Relaxed structures: Al4PAs3

In Al4PAs3, every Al atom was replaced by Ga or In. Each began in the structure of Al4PAs3, and the atoms and the lattice relaxed within its symmetry.

Ga4PAs3 (Pmm2), relaxed in PBE (VASP):
{"group": "Pmm2", "cell": {"a": 4.023, "b": 8.05, "c": 5.674}, "sites": [["As", "1a", 0, 0, 0.2497], ["As", "2h", 0.5, 0.254, 0.7499], ["Ga", "1c", 0.5, 0, 0.5042], ["Ga", "1d", 0.5, 0.5, 0.4868], ["Ga", "2g", 0, 0.2574, 0.0047], ["P", "1b", 0, 0.5, 0.25]]}

Ga4PAs3 (Pmm2), held on the lattice of Al4PAs3, relaxed in PBE (VASP):
{"group": "Pmm2", "cell": {"a": 4.014, "b": 8.032, "c": 5.667}, "sites": [["As", "1a", 0, 0, 0.2498], ["As", "2h", 0.5, 0.254, 0.7499], ["Ga", "1c", 0.5, 0, 0.5043], ["Ga", "1d", 0.5, 0.5, 0.4867], ["Ga", "2g", 0, 0.2573, 0.0047], ["P", "1b", 0, 0.5, 0.25]]}
